C18H12N2Se2 (C2)

C18H12N2Se2 was built from C18H12N2S2 (C2) by replacing S by Se.

How was it computed?
Our DFT code relaxed the cell in r2SCAN+D3(BJ), with our DFT code's soft PAW datasets, plane waves to 500 eV, Gaussian smearing of 0.02 eV. That geometry also served for the hybrid HSE06+D3(BJ) (our DFT code).

Computing times, on virtual CPUs of a shared AMD EPYC server
Method | k-points | One run
r2SCAN+D3(BJ) (our DFT code) | 4×4×4 | 2.5 min on 1 CPU
mBEEF (VASP) | 4×4×4 | not given
HSEsol (our DFT code) | 3×3×3 | 1.9 min on 2 CPUs
HSE06+D3(BJ) (our DFT code) | 3×3×3 | 2 min on 2 CPUs
One run is the wall time to compute the 34-atom cell from scratch, at fixed geometry with those k-points, plus any analysis of its bands, orbitals and charges, which differs between methods. Semilocal runs correct the energies, forces and stresses of HSEsol (our DFT code) and HSE06+D3(BJ) (our DFT code) for a coarse k-mesh, and a single run's time leaves them out.

The cell's proportions changed by 34% as it relaxed. The formation energy's elemental references include diamond-cubic C. The HSE06+D3(BJ) k-mesh is coarse, which can put its gap about 0.05 eV off.

Where are the atoms?
The crystal is monoclinic, C2 (No. 5), with a = 17.763 Å, b = 6.012 Å, c = 7.687 Å, β = 114.9°. Its sites are H 4c (0.0631, 0.108, 0.750), 4c (0.1936, 0.728, 0.263), 4c (0.1694, 0.478, 0.721), 4c (0.4085, 0.320, 0.438), 4c (0.2288, 0.075, 0.391), 4c (0.2219, 0.438, 0.073); C 4c (0.1235, 0.936, 0.020), 4c (0.1084, 0.108, 0.138), 4c (0.4041, 0.459, 0.179), 4c (0.0381, 0.237, 0.087), 4c (0.1698, 0.747, 0.109), 4c (0.3432, 0.106, 0.196), 4c (0.3874, 0.296, 0.285), 4c (0.1695, 0.161, 0.326), 4c (0.1860, 0.583, 0.002); N 4c (0.1554, 0.319, 0.426); Se 4c (0.0530, 0.434, 0.287).

What does the calculation predict?
Property | r2SCAN+D3(BJ) | HSE06+D3(BJ)
Band gap (eV) | 2.98 | 3.62
Formation energy (eV/atom) | 0.053 | n/a
Volume per atom (Å³) | 10.95 | n/a
Harmonic-mean hole mass (m_e) | 2.30 | 2.12

In r2SCAN+D3(BJ) the gap is direct; the valence edge is mainly C p; the conduction edge is mainly C p. The machine-learned potential MACE-MPA-0+D3(BJ) has no result, as it relaxes the crystal to another structure.

What is known of its stability?
In r2SCAN+D3(BJ) it is unstable against its elements.